Computed properties of ScYPt2 (P4/mmm)

This crystal was built from CaYPt2 (P4/mmm) by replacing Ca by Sc.

How was it computed?
Structure relaxed by r2SCAN in our DFT code. Relaxed separately: PBEsol (our DFT code).

Computing times, on virtual CPUs of a shared Intel Xeon server
Method | k-points | One run
r2SCAN (our DFT code) | 11×11×6 | 64 s on 1 CPU
PBEsol (our DFT code) | 11×11×6 | 35 s on 1 CPU
r2SCAN+SOC (our DFT code) | 11×11×6 | 88 s on 1 CPU
OFR2 (VASP) | 11×11×6 | not given
HSEsol+SOC (our DFT code) | 9×9×5 | 98 s on 12 CPUs
HSE06 (our DFT code) | 9×9×5 | 42 s on 4 CPUs
RPA@r2SCAN (VASP) | n/a | not given
One run is the wall time to compute the 4-atom cell from scratch, at fixed geometry with those k-points, plus any analysis of its bands, orbitals and charges, which differs between methods. The RPA's time for a cell covers about twenty starts of its program, on the primitive cell and several k-meshes, which count as one run.

The plasma energy is the unscreened one, from the bands' slopes on the Fermi surface, which was sampled on a fine grid of its own, and not on the k-mesh. It is not the plasmon's energy, which is shifted by transitions between bands. Among metals that have been measured, Drude fits to optical data mostly come within 10% of such values for simple and noble metals. They are up to about 40% lower for transition metals and their compounds, and lower still for strongly correlated ones. The mean over directions is a root mean square. Spin-orbit coupling can matter with Pt: in tests on metals with 5d elements, it lowered the plasma energy by 5% typically and 17% at most. The resistivity is only the part that phonons cause in a perfect, ordered crystal, by the Boltzmann equation with harmonic phonons and no thermal expansion. In tests, half of 74 compounds measured 1.1 to 2 times r2SCAN's value, or 1.2 to 2.1 times PBEsol's, in part from their defects. A quarter measured more, carbides often several times as much, and a few about a third less than was computed. Spin-orbit coupling is left out, and can matter with Pt: in tests with Ta, W, Re, Ir and Pt, leaving it out put the resistivity 4 to 36% low. The mean over directions is the inverse of the mean conductivity, and is near a polycrystal's value.

Where are the atoms?
data_ScYPt2
_symmetry_space_group_name_H-M 'P4/mmm'
_symmetry_Int_Tables_number 123
_cell_length_a 3.361
_cell_length_b 3.361
_cell_length_c 6.854
_cell_angle_alpha 90
_cell_angle_beta 90
_cell_angle_gamma 90
loop_
_atom_site_label
_atom_site_fract_x
_atom_site_fract_y
_atom_site_fract_z
Sc1 0 0 0
Y1 0 0 0.5
Pt1 0.5 0.5 0.2266

What does the calculation predict?
Property | r2SCAN | PBEsol
Formation energy (eV/atom) | −1.300 | −1.177
Volume per atom (Å³) | 19.36 | 18.88
Resistivity from phonons at 300 K (mean over directions), in μΩ cm | n/a | 16.3
Drude plasma energy (mean over directions), in eV | 6.66 | 6.47

It has no band gap in r2SCAN. It has none in HSEsol+SOC or HSE06 either.

What is known of its stability?
At 0 K, r2SCAN finds an imaginary vibration in a supercell of 128 atoms, which may only come from too few k-points, though PBEsol finds no imaginary vibration in a supercell of 128 atoms. The RPA's numerical error is about 5 meV per atom in a crystal with a clear gap and 15 in one without, or at times three times that, so it doesn't resolve smaller differences. In RPA@r2SCAN (VASP), at the r2SCAN geometry, this crystal's formation energy from the elements is −1.215 eV/atom.